Relaxed structures: PdTeSe

In PdTeSe, one Se atom in 9 was replaced by P, S or Br. All runs used one cell of 27 atoms, in which the atoms and the lattice relaxed.

P substituting for Se in PdTeSe (P3m1), 1 in 9, relaxed in PBE (VASP):
{"group": "R3m", "cell": {"a": 11.857, "c": 14.903}, "sites": [["P", "3a", 0, 0, 0.3694], ["Pd", "9b", 0.1089, 0.2177, 0.4383], ["Pd", "9b", 0.1098, 0.5549, 0.4416], ["Pd", "9b", 0.1109, 0.2217, 0.1077], ["Se", "3a", 0, 0, 0.0247], ["Se", "3a", 0, 0, 0.6929], ["Se", "18c", 0.0003, 0.3325, 0.0221], ["Te", "9b", 0.2197, 0.1098, 0.204], ["Te", "9b", 0.2208, 0.1104, 0.5332], ["Te", "9b", 0.2218, 0.4435, 0.5353]]}

S substituting for Se in PdTeSe (P3m1), 1 in 9, relaxed in PBE (VASP):
{"group": "R3m", "cell": {"a": 11.839, "c": 14.989}, "sites": [["Pd", "9b", 0.1087, 0.2174, 0.1072], ["Pd", "9b", 0.1103, 0.5552, 0.1073], ["Pd", "9b", 0.1108, 0.2217, 0.7745], ["S", "3a", 0, 0, 0.0316], ["Se", "3a", 0, 0, 0.3581], ["Se", "3a", 0, 0, 0.6907], ["Se", "18c", 0.0012, 0.3341, 0.6894], ["Te", "9b", 0.2205, 0.4409, 0.2], ["Te", "9b", 0.2213, 0.4426, 0.8695], ["Te", "9b", 0.2218, 0.4436, 0.5359]]}

Br substituting for Se in PdTeSe (P3m1), 1 in 9, relaxed in PBE (VASP):
{"group": "R3m", "cell": {"a": 11.877, "c": 15.245}, "sites": [["Br", "3a", 0, 0, 0.3498], ["Pd", "9b", 0.1068, 0.5534, 0.1115], ["Pd", "9b", 0.1101, 0.2201, 0.7735], ["Pd", "9b", 0.1101, 0.5551, 0.7738], ["Se", "3a", 0, 0, 0.0197], ["Se", "3a", 0, 0, 0.6874], ["Se", "18c", 0.0002, 0.3351, 0.0268], ["Te", "9b", 0.2176, 0.1088, 0.8687], ["Te", "9b", 0.2204, 0.4408, 0.8635], ["Te", "9b", 0.2217, 0.4434, 0.2032]]}
